Relaxed structures: YAgZrS4

In YAgZrS4, one S atom in 16 (next to 1 Ag, 2 Y and 1 Zr) was replaced by Br, I or Bi. All runs used one cell of 28 atoms, in which the atoms and the lattice relaxed.

Br substituting for S (next to 1 Ag, 2 Y and 1 Zr) in YAgZrS4 (Imma), 1 in 16, relaxed in r2SCAN:
28
Lattice="-7.5226 0 -0.0424 0 -7.9979 0 0.0614 0 11.0642" pbc="T T T"
Y -0.099 -7.922 0.009
Y -0.099 -4.075 0.009
Br -5.571 -1.999 0.031
S -1.814 -1.999 0.195
Ag -3.846 -5.998 1.501
S -7.502 -3.785 2.687
S -7.502 -0.213 2.687
S -3.787 -3.786 2.788
Zr -1.887 -1.999 2.78
S -3.787 -0.213 2.788
Zr -5.649 -1.999 2.96
Ag -7.448 -5.998 3.984
S -1.908 -1.999 5.324
S -5.581 -1.999 5.405
Y -3.713 -7.97 5.52
Y -3.713 -4.027 5.52
S -5.566 -5.998 5.707
S -1.868 -5.998 5.698
Ag -0.068 -1.999 7.068
S -3.723 -7.778 8.238
S -3.723 -4.219 8.238
Zr -5.622 -5.998 8.268
Zr -1.841 -5.998 8.251
S 0.03 -7.802 8.351
S 0.03 -4.195 8.351
Ag -3.201 -1.999 9.21
S -5.676 -5.998 10.853
S -1.858 -5.998 10.861

Br substituting for S (next to 1 Ag, 2 Y and 1 Zr) in YAgZrS4 (Imma), 1 in 16, relaxed in PBEsol:
28
Lattice="-7.4227 0 -0.0375 0 -7.8938 0 0.0541 0 10.9118" pbc="T T T"
Y -0.098 -7.82 0.01
Y -0.098 -4.021 0.01
Br -5.488 -1.973 0.033
S -1.809 -1.973 0.185
Ag -3.788 -5.92 1.48
S -7.408 -3.754 2.669
S -3.74 -3.755 2.736
Zr -1.859 -1.973 2.743
S -7.408 -0.193 2.669
S -3.74 -0.192 2.736
Zr -5.568 -1.973 2.911
Ag -7.355 -5.92 3.931
S -5.521 -1.973 5.346
S -1.87 -1.973 5.265
Y -3.668 -7.867 5.446
Y -3.668 -3.973 5.446
S -5.512 -5.92 5.62
S -1.832 -5.92 5.607
Ag -0.062 -1.973 6.967
S -3.68 -7.69 8.139
Zr -1.815 -5.92 8.138
S -3.68 -4.151 8.139
S 0.026 -7.719 8.224
Zr -5.549 -5.92 8.159
S 0.026 -4.122 8.224
Ag -3.178 -1.973 9.093
S -5.592 -5.92 10.721
S -1.858 -5.92 10.719

Br substituting for S (next to 1 Ag, 2 Y and 1 Zr) in YAgZrS4 (Imma), 1 in 16, relaxed in r2SCAN+D3(BJ)-ATM:
28
Lattice="-7.4868 0 -0.044 0 -7.9719 0 0.0637 0 11.0107" pbc="T T T"
Y -0.097 -7.898 0.01
Y -0.097 -4.06 0.01
Br -5.536 -1.993 0.021
S -1.81 -1.993 0.19
Ag -3.827 -5.979 1.505
S -7.467 -3.778 2.676
S -7.467 -0.208 2.676
S -3.769 -3.778 2.77
Zr -1.875 -1.993 2.767
S -3.769 -0.208 2.77
Zr -5.619 -1.993 2.941
Ag -7.412 -5.979 3.952
S -1.895 -1.993 5.305
S -5.558 -1.993 5.382
Y -3.695 -7.944 5.492
Y -3.695 -4.014 5.492
S -5.544 -5.979 5.672
S -1.854 -5.979 5.665
Ag -0.066 -1.993 7.043
S -3.709 -7.756 8.202
Zr -5.595 -5.979 8.226
Zr -1.831 -5.979 8.212
S -3.709 -4.202 8.202
S 0.03 -7.781 8.308
S 0.03 -4.177 8.308
Ag -3.173 -1.993 9.152
S -5.641 -5.979 10.805
S -1.851 -5.979 10.814

I substituting for S (next to 1 Ag, 2 Y and 1 Zr) in YAgZrS4 (Imma), 1 in 16, relaxed in r2SCAN:
28
Lattice="-7.5473 0 -0.0575 0 -8.0326 0 0.0833 0 11.0713" pbc="T T T"
Y -0.154 -7.931 0.025
Y -0.154 -4.118 0.025
S -1.81 -2.008 0.207
Ag -3.904 -6.024 1.513
S -7.525 -3.794 2.688
S -7.525 -0.222 2.688
S -3.793 -3.798 2.802
Zr -1.887 -2.008 2.798
S -3.793 -0.219 2.802
Zr -5.666 -2.008 2.977
Ag -7.458 -6.024 3.977
S -1.918 -2.008 5.341
S -5.593 -2.008 5.426
Y -3.725 -8.002 5.523
Y -3.725 -4.047 5.523
S -5.577 -6.024 5.711
S -1.876 -6.024 5.687
Ag -0.087 -2.008 7.103
S -3.716 -7.799 8.233
Zr -1.836 -6.024 8.236
S -3.716 -4.249 8.233
Zr -5.63 -6.024 8.274
S 0.036 -7.823 8.36
S 0.036 -4.226 8.36
Ag -2.966 -2.008 9.059
S -5.71 -6.024 10.86
S -1.897 -6.024 10.858
I -5.378 -2.008 10.966

I substituting for S (next to 1 Ag, 2 Y and 1 Zr) in YAgZrS4 (Imma), 1 in 16, relaxed in PBEsol:
28
Lattice="-7.4442 0 -0.0495 0 -7.9249 0 0.0716 0 10.913" pbc="T T T"
Y -0.152 -7.825 0.027
Y -0.152 -4.062 0.027
S -1.807 -1.981 0.195
Ag -3.837 -5.944 1.496
S -3.748 -3.766 2.746
S 0.015 -3.762 2.721
S -3.748 -0.197 2.746
S 0.015 -0.201 2.721
Zr -1.869 -1.981 2.757
Zr -5.594 -1.981 2.93
Ag -7.364 -5.944 3.921
S -1.879 -1.981 5.276
Y -3.68 -7.897 5.448
Y -3.68 -3.991 5.448
S -5.535 -1.981 5.37
S -5.523 -5.944 5.621
S -1.839 -5.944 5.591
Ag -0.086 -1.981 7
S -3.671 -7.707 8.132
Zr -1.808 -5.944 8.12
S -3.671 -4.18 8.132
S 0.036 -7.738 8.229
Zr -5.555 -5.944 8.164
S 0.036 -4.15 8.229
Ag -2.957 -1.981 8.939
S -5.623 -5.944 10.727
S -1.9 -5.944 10.708
I -5.308 -1.981 10.815

I substituting for S (next to 1 Ag, 2 Y and 1 Zr) in YAgZrS4 (Imma), 1 in 16, relaxed in r2SCAN+D3(BJ)-ATM:
28
Lattice="-7.5108 0 -0.0603 0 -8.0049 0 0.0875 0 11.0092" pbc="T T T"
Y -0.151 -7.905 0.027
Y -0.151 -4.102 0.027
S -1.808 -2.001 0.2
Ag -3.885 -6.004 1.517
S 0.022 -3.786 2.736
S 0.022 -0.217 2.736
S -3.774 -3.789 2.779
Zr -1.878 -2.001 2.781
S -3.774 -0.213 2.779
Zr -5.638 -2.001 2.953
Ag -7.422 -6.004 3.939
S -1.904 -2.001 5.319
S -5.571 -2.001 5.401
Y -3.708 -7.974 5.492
Y -3.708 -4.033 5.492
S -1.862 -6.004 5.648
S -5.556 -6.004 5.669
Ag -0.088 -2.001 7.074
S -3.701 -7.777 8.194
Zr -5.601 -6.004 8.226
Zr -1.828 -6.004 8.192
S -3.701 -4.231 8.194
S 0.037 -7.8 8.309
S 0.037 -4.208 8.309
Ag -2.905 -2.001 8.972
S -5.673 -6.004 10.805
S -1.888 -6.004 10.805
I -5.338 -2.001 10.889

Bi substituting for S (next to 1 Ag, 2 Y and 1 Zr) in YAgZrS4 (Imma), 1 in 16, spin-polarized, relaxed in r2SCAN:
28
Lattice="-7.6036 0 -0.015 0 -7.9911 0 0.0218 0 11.1154" pbc="T T T"
Y -0.124 -7.906 0.032
Y -0.124 -4.081 0.032
S -1.828 -1.998 0.219
Ag -3.882 -5.993 1.477
S -3.796 -3.792 2.84
S -0.029 -3.782 2.778
S -3.796 -0.203 2.84
S -0.029 -0.214 2.778
Zr -5.781 -1.998 2.889
Zr -1.952 -1.998 2.851
Ag -7.584 -5.993 4.105
S -5.622 -1.998 5.446
S -1.956 -1.998 5.383
Y -3.806 -7.977 5.555
Y -3.806 -4.009 5.555
S -1.943 -5.993 5.739
S -5.656 -5.993 5.767
Ag -0.011 -1.998 7.05
S -3.784 -7.736 8.277
Zr -5.714 -5.993 8.335
Zr -1.885 -5.993 8.281
S -3.784 -4.251 8.277
S 0 -7.773 8.377
S 0 -4.214 8.377
Ag -3.31 -1.998 9.294
S -5.782 -5.993 10.908
S -1.937 -5.993 10.894
Bi -5.414 -1.998 11.096

Bi substituting for S (next to 1 Ag, 2 Y and 1 Zr) in YAgZrS4 (Imma), 1 in 16, spin-polarized, relaxed in PBEsol:
28
Lattice="-7.4855 0 -0.0052 0 -7.8682 0 0.0074 0 10.9782" pbc="T T T"
Y -0.134 -7.786 0.032
Y -0.134 -4.016 0.032
S -1.841 -1.967 0.211
Ag -3.815 -5.901 1.475
S -0.036 -3.745 2.749
S -0.036 -0.189 2.749
S -3.755 -3.756 2.797
Zr -1.926 -1.967 2.812
S -3.755 -0.178 2.797
Zr -5.697 -1.967 2.884
Ag -7.472 -5.901 4.047
S -1.913 -1.967 5.326
S -5.562 -1.967 5.404
Y -3.749 -7.852 5.49
Y -3.749 -3.95 5.49
S -5.598 -5.901 5.694
S -1.893 -5.901 5.66
Ag -0.027 -1.967 6.973
S -3.735 -7.63 8.188
Zr -5.629 -5.901 8.236
Zr -1.855 -5.901 8.181
S -3.735 -4.173 8.188
S -0.003 -7.685 8.275
S -0.003 -4.117 8.275
Ag -3.254 -1.967 9.133
S -5.685 -5.901 10.802
S -1.944 -5.901 10.774
Bi -5.302 -1.967 10.965

Bi substituting for S (next to 1 Ag, 2 Y and 1 Zr) in YAgZrS4 (Imma), 1 in 16, spin-polarized, relaxed in r2SCAN+D3(BJ)-ATM:
28
Lattice="-7.5676 0 -0.0157 0 -7.9607 0 0.0229 0 11.062" pbc="T T T"
Y -0.124 -7.877 0.035
Y -0.124 -4.064 0.035
S -1.829 -1.99 0.216
Ag -3.866 -5.971 1.482
S -3.778 -3.782 2.823
S -0.026 -3.771 2.768
Zr -1.938 -1.99 2.838
S -3.778 -0.198 2.823
S -0.026 -0.209 2.768
Zr -5.746 -1.99 2.872
Ag -7.548 -5.971 4.07
S -5.602 -1.99 5.424
S -1.943 -1.99 5.365
Y -3.789 -7.946 5.529
Y -3.789 -3.995 5.529
S -5.636 -5.971 5.733
S -1.929 -5.971 5.706
Ag -0.013 -1.99 7.028
S -3.769 -7.709 8.241
Zr -1.877 -5.971 8.242
S -3.769 -4.232 8.241
S 0 -7.75 8.336
Zr -5.689 -5.971 8.294
S 0 -4.191 8.336
Ag -3.274 -1.99 9.226
S -1.934 -5.971 10.848
S -5.749 -5.971 10.863
Bi -5.38 -1.99 11.027
